Relaxed structures: Ru2Co3NiAl6

In Ru2Co3NiAl6, one Al atom in 12 (next to 6 Al, 4 Co, 2 Ni and 2 Ru) was replaced by Ga or Ge. All runs used one cell of 24 atoms, in which the atoms and the lattice relaxed.

Ga substituting for Al (next to 6 Al, 4 Co, 2 Ni and 2 Ru) in Ru2Co3NiAl6 (Pmmm), 1 in 12, spin-polarized, relaxed in r2SCAN (doubtful):
24
Lattice="5.8988 0 0 2.9494 -5.7667 -0.0016 -2.9494 -0.0024 -8.5717" pbc="T T T"
Al 2.949 -4.357 -8.556
Ru 1.473 -2.882 -7.085
Ru 4.425 -2.882 -7.085
Co -1.475 -0.003 -7.132
Co 1.475 -0.003 -7.132
Al 2.949 -4.366 -5.713
Al 5.899 -4.371 -5.725
Al 0 -1.398 -5.712
Al 2.949 -1.405 -5.71
Ni 1.472 -2.88 -4.286
Ni 4.427 -2.88 -4.286
Co -1.473 -0.001 -4.285
Co 1.473 -0.001 -4.285
Al 2.949 -4.364 -2.859
Ga 5.899 -4.386 -2.881
Al 0 -1.386 -2.855
Al 2.949 -1.414 -2.857
Ru 1.468 -2.888 -1.491
Ru 4.431 -2.888 -1.491
Co 4.426 -5.764 -1.436
Co 7.371 -5.764 -1.436
Al 2.949 -4.351 -0.001
Al 2.949 -1.416 -0.004
Al 5.899 -1.409 -0.001

Ga substituting for Al (next to 6 Al, 4 Co, 2 Ni and 2 Ru) in Ru2Co3NiAl6 (Pmmm), 1 in 12, spin-polarized, relaxed in PBEsol:
24
Lattice="5.8503 0 0 2.9251 -5.7652 -0.0016 -2.9251 -0.0024 -8.5753" pbc="T T T"
Al 2.925 -4.356 -8.56
Ru 1.461 -2.882 -7.088
Ru 4.389 -2.882 -7.088
Co -1.463 -0.004 -7.136
Co 1.463 -0.004 -7.136
Al 2.925 -4.366 -5.71
Al 5.85 -4.371 -5.722
Al 0 -1.396 -5.709
Al 2.925 -1.403 -5.706
Co 1.464 -5.765 -4.288
Co 4.386 -5.765 -4.288
Ni 1.458 -2.88 -4.288
Ni 4.392 -2.88 -4.288
Al 2.925 -4.364 -2.867
Ga 5.85 -4.384 -2.887
Al 0 -1.383 -2.862
Al 2.925 -1.412 -2.864
Ru 1.455 -2.888 -1.492
Ru 4.395 -2.888 -1.492
Co 4.391 -5.762 -1.437
Co 7.31 -5.762 -1.437
Al 2.925 -4.35 -0.001
Al 2.925 -1.416 -0.004
Al 5.85 -1.41 -0.001

Ge substituting for Al (next to 6 Al, 4 Co, 2 Ni and 2 Ru) in Ru2Co3NiAl6 (Pmmm), 1 in 12, relaxed in r2SCAN:
24
Lattice="5.8563 0 0 2.9282 -5.778 0.0005 -2.9282 0.0007 -8.5768" pbc="T T T"
Al 2.928 -4.357 -8.532
Ru 1.463 -2.882 -7.085
Ru 4.394 -2.882 -7.085
Co -1.465 -0.001 -7.136
Co 1.465 -0.001 -7.136
Al 2.928 -4.369 -5.708
Al 5.856 -4.377 -5.743
Al 0 -1.391 -5.709
Al 2.928 -1.408 -5.705
Co 4.413 -5.759 -4.271
Co 7.3 -5.759 -4.271
Ni 1.441 -2.894 -4.286
Ni 4.416 -2.894 -4.286
Al 2.928 -4.372 -2.872
Ge 5.856 -4.398 -2.867
Al 0 -1.365 -2.865
Al 2.928 -1.442 -2.871
Ru 1.447 -2.907 -1.508
Ru 4.41 -2.907 -1.508
Co 4.41 -5.771 -1.447
Co 7.303 -5.771 -1.447
Al 2.928 -4.353 0
Al 2.928 -1.428 0
Al 5.856 -1.42 0

Ge substituting for Al (next to 6 Al, 4 Co, 2 Ni and 2 Ru) in Ru2Co3NiAl6 (Pmmm), 1 in 12, relaxed in PBEsol:
24
Lattice="5.8594 0 0 2.9297 -5.7668 0.0006 -2.9297 0.001 -8.5582" pbc="T T T"
Al 2.93 -4.353 -8.513
Ru 1.463 -2.875 -7.072
Ru 4.396 -2.875 -7.072
Co -1.466 -0.002 -7.121
Co 1.466 -0.002 -7.121
Al 2.93 -4.362 -5.693
Al 5.859 -4.371 -5.73
Al 0 -1.385 -5.694
Al 2.93 -1.405 -5.69
Co 4.418 -5.746 -4.261
Co 7.301 -5.746 -4.261
Ni 1.437 -2.89 -4.276
Ni 4.422 -2.89 -4.276
Al 2.93 -4.365 -2.867
Ge 5.859 -4.392 -2.861
Al 0 -1.359 -2.859
Al 2.93 -1.439 -2.867
Ru 1.446 -2.902 -1.502
Ru 4.413 -2.902 -1.502
Co 4.415 -5.759 -1.444
Co 7.304 -5.759 -1.444
Al 2.93 -4.35 -0.001
Al 2.93 -1.42 -0.002
Al 5.859 -1.412 -0.001
